Crystal record: HfCoAl (Amm2)

The starting structure is Materials Project mp-1224502.

VASP relaxed the atoms and the lattice in PBE, with PBE PAW potentials (Al, Co, Hf_pv), a 520 eV cutoff, Gaussian smearing of 0.1 eV and 3×6×6 k-points along the computed cell's own vectors. The spins are collinear and spin–orbit coupling is left out, so no moment has an orbital part. An atom's moment is the part within a sphere round it, so the atoms' moments needn't add up to the cell's.

Computing times, on virtual CPUs of a shared server
Method | k-points | Work | Runs | Total CPU time
PBE (VASP) | 3×6×6 | 1 cell of 12 atoms, relaxed | 6 | 5.8 h
A total includes any relaxation, mostly from another method's geometry, and further runs for band edges, spin states, other properties or references, whose cells and meshes can differ.

The PBE formation energy is against the pure elements, each relaxed by the same method, and has no fitted corrections. In a test on known compounds, such values lay typically 0.05 eV per atom from measured enthalpies, and over 0.18 in one case of ten. It doesn't show whether the crystal is stable against other compounds.

The crystal is orthorhombic (Amm2). Its 12-atom cell in JSON:
{"lattice_angstrom": [[8.0706, 0.0, 0.0], [0.0, 2.5753, 4.386], [0.0, -2.5753, 4.386]], "species": ["Al", "Al", "Al", "Al", "Co", "Co", "Co", "Co", "Hf", "Hf", "Hf", "Hf"], "fractional": [[0.7363, 0.9936, 0.9936], [0.2637, 0.9936, 0.9936], [0.0, 0.8328, 0.3448], [0.0, 0.3448, 0.8328], [0.0, 0.8321, 0.8321], [0.5, 0.1708, 0.6547], [0.5, 0.6547, 0.1708], [0.5, 0.1684, 0.1684], [0.7883, 0.3344, 0.3344], [0.6757, 0.6701, 0.6701], [0.3243, 0.6701, 0.6701], [0.2117, 0.3344, 0.3344]]}

Spin moments in μB, in the same order of atoms:
PBE: 0.00 0.00 0.00 0.00 0.00 0.00 0.00 0.00 0.00 0.00 0.00 0.00

Property | Method and value
Net spin moment of the 12-atom cell | PBE gives 0.00 μB
Formation energy | PBE gives −0.490 eV/atom
Volume | PBE gives 15.19 Å³ per atom

In PBE the state given has no atom with a moment of 0.1 μB or more, and no gap or one of under 0.1 eV. Its spins started with sizes of 2.5 μB on Co. The crystal was first relaxed from a start with parallel spins, and two other patterns of signs were then tried at that geometry. Both ended with much the same moments as the first. An order that wasn't tried may lie lower. The relaxation kept the symmetry of the atoms and their starting spins. Any distortions of under 0.02 Å were then averaged out.